Computed properties of BaZrSi2 (Amm2)

This crystal was derived from SrZrSi2 (Amm2; itself made from ZrSi by substitution) by replacing Sr by Ba.

The geometry is from PBEsol (VASP, 450 eV cutoff) under symmetry constraints. Values from the machine-learned potential MACE-MPA-0 follow a separate relaxation.

Computing times, on virtual CPUs of a shared Intel Xeon (Granite Rapids) server
Method | k-points | One run
PBEsol (VASP) | 10×10×10 | not given
r2SCAN (our DFT code) | 10×10×10 | 2.2 min on 1 CPU
MACE-MPA-0 | n/a | under 1 s on 1 CPU
One run is the wall time to compute the 4-atom cell from scratch, at fixed geometry with those k-points, plus any analysis of its bands, orbitals and charges, which differs between methods.

The density of states is a broadened average over interpolated bands, and can be 20% or more from the value at the Fermi level itself. The Fermi velocity is from interpolated bands, which at times puts it 10 to 20% too low.

Property | PBEsol | MACE-MPA-0
Formation energy (eV/atom) | −0.424 | −0.379
Volume per atom (Å³) | 24.89 | 26.21
Bulk modulus (GPa) | n/a | 48
Density of states at E_F (states/eV per atom) | 0.62 | n/a
Mean Fermi velocity (10⁵ m/s) | 3.2 | n/a

It has no band gap in PBEsol, and the states at the Fermi level are mainly Zr d.

At 0 K, MACE-MPA-0 finds no imaginary vibration in a supercell of 64 atoms.

The crystal is orthorhombic (Amm2). Its primitive cell in extended XYZ format, in Å:
4
Lattice="0 3.724 0 -2.0147 0 6.6341 2.0147 0 6.6341" pbc="T T T"
Si 0 0 0.424
Si 0 1.862 12.091
Ba 0 1.862 8.792
Zr 0 0 5.229